Relaxed structures: IrO2

One point defect at a time was put into IrO2: O vacancy; N interstitial. The perfect cell has 24 atoms. Its lattice was held, and the atoms relaxed.

A neutral N interstitial in IrO2 (P42/mnm), 24-atom cell, relaxed in PBEsol (VASP):
25
Lattice="-4.4847 4.4847 0 -4.4847 -4.4847 0 4.4847 0 6.3292" pbc="T T T"
Ir -8.908 -0.044 0.007
O -3 1.411 0
Ir -2.161 -2.325 1.582
O -4.089 -2.063 1.582
N -3.685 -0.816 1.582
O -0.945 0.67 1.582
O -5.132 1.023 1.582
Ir -2.157 2.25 1.582
O -3.562 3.598 1.582
O -2.879 -3.285 3.218
O -1.343 -1.409 3.173
Ir 0.061 -0.044 3.158
Ir -4.394 0.069 3.186
O -3 1.411 3.165
O -1.353 3.191 3.17
O -3.577 -0.887 4.724
O -0.762 0.903 4.668
Ir -2.16 2.246 4.73
O -0.762 -3.581 4.826
Ir -2.16 -2.238 4.764
O 0.907 -0.887 4.77
O -1.353 -1.293 6.324
Ir 0.091 0.069 6.308
O -2.879 1.2 6.276
O -1.343 3.076 6.32
